Relaxed structures: PbCd5S2Se4

One point defect at a time was put into PbCd5S2Se4: Cd vacancy (site 2 of 5); Cd vacancy (site 5 of 5); H interstitial. The perfect cell has 36 atoms. Its lattice was held, and the atoms relaxed.

A neutral Cd vacancy (site 2 of 5) in PbCd5S2Se4 (Cm), 36-atom cell, relaxed in r2SCAN:
35
Lattice="-1.7739 -4.3036 8.5664 -9.4099 -6.4553 -0.2285 9.4099 -6.4553 0.2285" pbc="T T T"
Se -5.105 -8.477 0.828
Se -5.043 -4.242 0.881
Se 4.367 -6.661 1.071
Pb 6.319 -8.666 1.4
Pb -3.403 -10.767 1.551
Pb -3.461 -6.412 1.82
Se 0.868 -12.918 2.449
Se 0.776 -8.577 2.522
Se 0.847 -4.321 2.495
Cd -7.013 -8.623 2.785
Cd 2.39 -6.494 2.918
Cd 2.344 -10.698 3.01
S 7.022 -8.644 4.163
S -2.234 -10.738 4.282
Cd -0.974 -12.955 4.444
Cd -0.906 -4.231 4.569
Cd -0.822 -8.66 4.707
Se -5.722 -8.42 5.063
S -2.21 -6.461 5.066
Se 3.65 -10.96 5.266
Se 3.596 -6.433 5.315
Cd -4.421 -10.624 5.617
Cd 4.937 -8.729 5.706
S -9.066 -10.638 6.574
S 0.129 -12.944 6.796
Cd -7.66 -8.5 6.798
Cd 1.72 -10.912 7.016
S 0.404 -8.688 6.952
Cd 1.613 -6.405 7.08
Se -2.86 -6.454 7.258
Se -3.256 -15.101 7.95
Cd -11.023 -10.732 8.195
Se -3.382 -10.7 8.163
Cd -1.655 -8.643 8.447
Cd -1.822 -12.885 8.472

A neutral Cd vacancy (site 2 of 5) in PbCd5S2Se4 (Cm), 36-atom cell, relaxed in PBEsol:
35
Lattice="-1.8661 -4.2677 8.5321 -9.3347 -6.4015 -0.1108 9.3347 -6.4015 0.1108" pbc="T T T"
Se -5.081 -8.405 0.949
Se 4.301 -6.596 1.04
Se -5.019 -4.213 0.973
Pb 6.267 -8.588 1.296
Pb -3.343 -10.68 1.541
Pb -3.381 -6.354 1.856
Se 0.821 -12.812 2.424
Se 0.74 -8.516 2.509
Se 0.809 -4.273 2.473
Cd -6.99 -8.541 2.892
Cd 2.334 -6.437 2.88
Cd 2.302 -10.621 2.981
S 6.914 -8.575 4.023
S -2.305 -10.642 4.261
Cd -1.02 -12.837 4.402
Cd -0.96 -4.23 4.521
Cd -0.901 -8.558 4.652
S -2.333 -6.405 4.994
Se 3.564 -10.897 5.24
Se -5.745 -8.313 5.171
Se 3.498 -6.386 5.271
Cd -4.462 -10.532 5.626
Cd 4.851 -8.664 5.581
S -9.087 -10.577 6.646
S 0.05 -12.828 6.745
S 0.29 -8.601 6.899
Cd -7.702 -8.448 6.865
Cd 1.614 -10.795 6.953
Cd 1.537 -6.363 7.04
Se -2.984 -6.402 7.213
Se -3.283 -14.977 7.902
Se -3.436 -10.612 8.143
Cd -1.88 -12.776 8.423
Cd -1.753 -8.539 8.397
Cd -1.705 -4.278 8.363

A neutral Cd vacancy (site 5 of 5) in PbCd5S2Se4 (Cm), 36-atom cell, relaxed in r2SCAN:
35
Lattice="-1.7739 -4.3036 8.5664 -9.4099 -6.4553 -0.2285 9.4099 -6.4553 0.2285" pbc="T T T"
Cd -9.188 -6.5 -0.115
Se -5.209 -8.639 0.788
Se -4.93 -4.429 0.913
Se 4.38 -6.321 1.061
Pb -3.469 -10.644 1.327
Pb -3.196 -6.586 1.494
Pb 6.126 -8.593 2.025
Se 1.018 -8.631 2.49
Se 0.883 -4.309 2.518
Se 0.769 -12.883 2.653
Cd -7.15 -8.522 2.786
Cd 2.452 -10.91 2.903
Cd 2.414 -6.414 2.947
S -2.448 -10.644 3.661
Cd -0.936 -8.598 4.322
S -2.228 -6.415 4.257
S 7.287 -8.54 4.558
Cd -0.931 -4.251 4.577
Se -5.835 -8.59 5.139
Se 3.61 -6.491 5.342
Se 3.59 -10.786 5.376
Cd -4.312 -10.746 5.416
Cd -4.305 -6.463 5.706
Cd 5.139 -8.676 5.77
S -9.152 -10.76 6.648
S 0.162 -8.663 6.682
S 0.29 -12.96 6.872
Cd 1.528 -10.817 7.046
Cd -7.772 -8.582 6.988
Cd 1.518 -6.519 6.977
Se -3.11 -10.75 7.823
Se -3.226 -15.044 8.098
Se -3.186 -6.429 8.165
Cd -1.578 -12.855 8.486
Cd -1.665 -8.593 8.485

A neutral Cd vacancy (site 5 of 5) in PbCd5S2Se4 (Cm), 36-atom cell, relaxed in PBEsol:
35
Lattice="-1.8661 -4.2677 8.5321 -9.3347 -6.4015 -0.1108 9.3347 -6.4015 0.1108" pbc="T T T"
Cd -9.084 -6.41 -0.075
Se -5.167 -8.561 0.9
Se -4.973 -4.32 1.002
Se 4.352 -6.337 1.087
Pb -3.356 -10.574 1.398
Pb -3.206 -6.482 1.503
Pb 6.126 -8.543 1.842
Se 0.936 -8.55 2.484
Se 0.839 -4.269 2.494
Se 0.707 -12.79 2.582
Cd -7.105 -8.447 2.829
Cd 2.342 -10.802 2.874
Cd 2.357 -6.37 2.917
S -2.405 -10.608 3.799
S -2.282 -6.38 4.22
Cd -0.98 -8.55 4.351
S 7.094 -8.477 4.415
Cd -0.994 -4.218 4.504
Se -5.875 -8.528 5.199
Se 3.44 -10.714 5.326
Se 3.499 -6.413 5.307
Cd -4.32 -10.643 5.434
Cd 4.96 -8.61 5.637
Cd -4.351 -6.415 5.656
S -9.154 -10.654 6.672
S 0.114 -8.584 6.685
S 0.153 -12.834 6.78
Cd -7.819 -8.476 7.018
Cd 1.443 -6.44 6.963
Cd 1.439 -10.749 7.063
Se -3.18 -10.665 7.841
Se -3.253 -14.931 8.005
Se -3.217 -6.368 8.068
Cd -1.659 -12.77 8.444
Cd -1.734 -8.527 8.435

A neutral H interstitial in PbCd5S2Se4 (Cm), 36-atom cell, relaxed in r2SCAN:
37
Lattice="-1.7739 -4.3036 8.5664 -9.4099 -6.4553 -0.2285 9.4099 -6.4553 0.2285" pbc="T T T"
Se -5.199 -8.571 0.63
Se -5.25 -4.306 0.634
Se 4.466 -6.623 1.055
Pb -3.78 -6.42 1.619
Pb -3.499 -10.719 1.663
Pb 6.155 -8.833 1.75
Se 0.872 -12.905 2.539
Se 0.909 -8.579 2.532
Se 0.939 -4.34 2.503
Cd -7.019 -8.6 2.572
Cd 2.381 -10.75 2.857
Cd 2.506 -6.482 2.867
H -1.793 -6.539 3.256
S -2.217 -10.743 4.322
S 7.173 -8.531 4.509
Cd -0.748 -4.063 4.544
Cd -0.895 -12.87 4.573
S -1.845 -6.474 4.6
Cd -0.647 -8.842 4.675
Se -5.79 -8.608 4.986
Se 3.619 -10.739 5.265
Se 3.603 -6.438 5.312
Cd -4.358 -6.451 5.554
Cd -4.334 -10.75 5.725
Cd 5.073 -8.584 5.928
S -9.19 -10.693 6.631
Cd -7.841 -8.532 6.674
S 0.169 -12.861 6.89
Cd 1.514 -6.429 6.924
S 0.302 -8.688 6.995
Cd 1.709 -10.833 7.136
Se -3.127 -6.432 7.929
Se -3.293 -15.046 8.16
Se -3.424 -10.736 8.233
Cd -1.713 -17.156 8.548
Cd -1.76 -8.648 8.532
Cd -1.803 -12.866 8.555

A neutral H interstitial in PbCd5S2Se4 (Cm), 36-atom cell, relaxed in PBEsol:
37
Lattice="-1.8661 -4.2677 8.5321 -9.3347 -6.4015 -0.1108 9.3347 -6.4015 0.1108" pbc="T T T"
Se -5.359 -4.302 0.686
Se -5.106 -8.486 0.791
Se 4.467 -6.773 1.08
Pb -3.598 -6.24 1.462
Pb -3.443 -10.736 1.599
Pb 6.175 -9.02 1.725
Se 0.826 -12.797 2.528
Se 0.86 -8.495 2.515
Se 0.923 -4.308 2.483
Cd -6.972 -8.514 2.66
Cd 2.491 -6.436 2.808
Cd 2.314 -10.661 2.863
H -2.238 -6.519 3.348
S -2.279 -10.589 4.222
S 7.061 -8.425 4.372
Cd -0.86 -4.083 4.43
Cd -0.97 -12.7 4.505
Cd -0.708 -8.704 4.64
S -2.001 -6.43 4.695
Se -5.858 -8.494 5.095
Se 3.505 -10.641 5.259
Se 3.487 -6.377 5.274
Cd -4.374 -10.635 5.616
Cd -4.417 -6.381 5.703
Cd 4.982 -8.497 5.781
S -9.224 -10.635 6.638
Cd -7.948 -8.462 6.697
S 0.067 -12.716 6.808
S 0.266 -8.608 6.94
Cd 1.466 -6.36 6.951
Cd 1.642 -10.747 7.162
Se -3.174 -6.349 8.028
Se -3.301 -14.902 8.091
Se -3.394 -10.603 8.061
Cd -11.068 -10.578 8.383
Cd -1.848 -12.739 8.501
Cd -1.762 -8.537 8.472
